Al4P2AsSb (R3m)

Al4P2AsSb was modelled from In4P2AsSb (R3m; itself made from In2PAs by substitution) by replacing In by Al.

We optimised the atoms and lattice with plane-wave PBEsol, keeping the symmetry. We then ran the hybrid HSE06 on the result. For comparison we relaxed it with r2SCAN+D3(BJ)-ATM+SOC and the machine-learned potential MACE-MPA-0+D3(BJ).

Computing times, on virtual CPUs of a shared Intel Xeon (Granite Rapids) server
Method | k-points | One run
PBEsol | 7×7×7 | 75 s on 1 CPU
r2SCAN+D3(BJ)-ATM+SOC | 7×7×7 | 94 s on 6 CPUs
HSE06 | 4×4×4 | 4.4 min on 1 CPU
MACE-MPA-0+D3(BJ) | n/a | under 1 s on 1 CPU
One run is the wall time to compute the 8-atom cell from scratch, at fixed geometry with those k-points, plus any analysis of its bands, orbitals and charges, which differs between methods.

The formation energy's elemental references include orthorhombic P. The hardness isn't simulated, but is estimated as 0.151 times the shear modulus, by Teter's empirical rule. In tests on known covalent crystals, that was typically within 20% of the measured hardness, and at times 50% off. It leaves out the hardening of real samples by alloying, dopants and other defects.

The crystal is trigonal (R3m). Its primitive cell in extended XYZ format, in Å:
8
Lattice="-4.0188 0 0 2.0094 -3.4804 0 2.0094 1.1601 13.176" pbc="T T T"
P 0 0 12.477
P 0 -2.32 5.661
As 0 0 2.469
Al -2.009 -1.16 6.375
Al 0 0 10.11
Al 0 0 0.011
Al 0 -2.32 3.288
Sb 2.009 -1.16 9.019

Property | PBEsol | HSE06 | r2SCAN+D3(BJ)-ATM+SOC | MACE-MPA-0+D3(BJ)
Band gap (eV) | 0.23 | 0.88 | n/a | n/a
Formation energy (eV/atom) | −0.374 | n/a | −0.516 | −0.375
Volume per atom (Å³) | 23.04 | n/a | 22.92 | 22.54
Bulk modulus (GPa) | 72 | n/a | n/a | 86
Vickers hardness estimate (GPa) | 5.8 | n/a | n/a | 5.2
Shear modulus (GPa) | 39 | n/a | n/a | 34

The tight-binding model GFN1-xTB disagrees on the Vickers hardness estimate, giving 2.5 GPa.

At 0 K, PBEsol finds no imaginary vibration at the zone centre.